Relaxed structures: Hf2Ti6CN7

One point defect at a time was put into Hf2Ti6CN7: N vacancy (site 1 of 3); N vacancy (site 2 of 3); Hf vacancy. The perfect cell has 32 atoms. Its lattice was held, and the atoms relaxed.

Hf2Ti6CN7 (I4/mmm), relaxed in PBEsol (VASP):
{"group": "I4/mmm", "cell": {"a": 6.088, "c": 8.639}, "sites": [["C", "2a", 0, 0, 0], ["Hf", "4e", 0, 0, 0.2526], ["N", "2b", 0, 0, 0.5], ["N", "4c", 0, 0.5, 0], ["N", "8f", 0.25, 0.25, 0.25], ["Ti", "4d", 0, 0.5, 0.25], ["Ti", "8h", 0.2452, 0.2452, 0]]}

A neutral N vacancy (site 1 of 3) in Hf2Ti6CN7 (I4/mmm), 32-atom cell, relaxed in PBEsol (VASP):
{"group": "C2/m", "cell": {"a": 8.609, "b": 8.609, "c": 8.639, "beta": 90.0}, "sites": [["C", "4i", 0.2482, 0.5, 0.7496], ["Hf", "4i", 0.248, 0, 0.9978], ["Hf", "4i", 0.2489, 0, 0.5033], ["N", "2a", 0, 0, 0], ["N", "2b", 0, 0.5, 0], ["N", "2c", 0, 0, 0.5], ["N", "4e", 0.25, 0.25, 0], ["N", "4f", 0.25, 0.25, 0.5], ["N", "4i", 0.2484, 0.5, 0.2498], ["N", "8j", 0.0003, 0.2503, 0.2498], ["Ti", "4g", 0, 0.2511, 0], ["Ti", "4h", 0, 0.239, 0.5], ["Ti", "4i", 0.0027, 0.5, 0.7631], ["Ti", "4i", 0.0042, 0, 0.2489], ["Ti", "8j", 0.2496, 0.255, 0.7449]]}

A neutral N vacancy (site 2 of 3) in Hf2Ti6CN7 (I4/mmm), 32-atom cell, relaxed in PBEsol (VASP):
{"group": "P4/mmm", "cell": {"a": 6.088, "c": 8.639}, "sites": [["C", "1a", 0, 0, 0], ["C", "1d", 0.5, 0.5, 0.5], ["Hf", "2g", 0, 0, 0.2483], ["Hf", "2h", 0.5, 0.5, 0.2447], ["N", "1c", 0.5, 0.5, 0], ["N", "2e", 0, 0.5, 0.5], ["N", "2f", 0, 0.5, 0], ["N", "8r", 0.2497, 0.2497, 0.2505], ["Ti", "4i", 0, 0.5, 0.2581], ["Ti", "4j", 0.246, 0.246, 0], ["Ti", "4k", 0.26, 0.26, 0.5]]}

A neutral Hf vacancy in Hf2Ti6CN7 (I4/mmm), 32-atom cell, relaxed in PBEsol (VASP):
{"group": "P4mm", "cell": {"a": 6.088, "c": 8.639}, "sites": [["C", "1a", 0, 0, 0.006], ["C", "1b", 0.5, 0.5, 0.4981], ["Hf", "1a", 0, 0, 0.7485], ["Hf", "1b", 0.5, 0.5, 0.2458], ["Hf", "1b", 0.5, 0.5, 0.752], ["N", "1a", 0, 0, 0.5016], ["N", "1b", 0.5, 0.5, 0.0001], ["N", "2c", 0, 0.5, 0.0015], ["N", "2c", 0, 0.5, 0.4977], ["N", "4d", 0.2499, 0.2499, 0.7506], ["N", "4d", 0.2511, 0.2511, 0.2501], ["Ti", "2c", 0, 0.5, 0.2495], ["Ti", "2c", 0, 0.5, 0.751], ["Ti", "4d", 0.2407, 0.2407, 0.011], ["Ti", "4d", 0.2468, 0.2468, 0.4873]]}
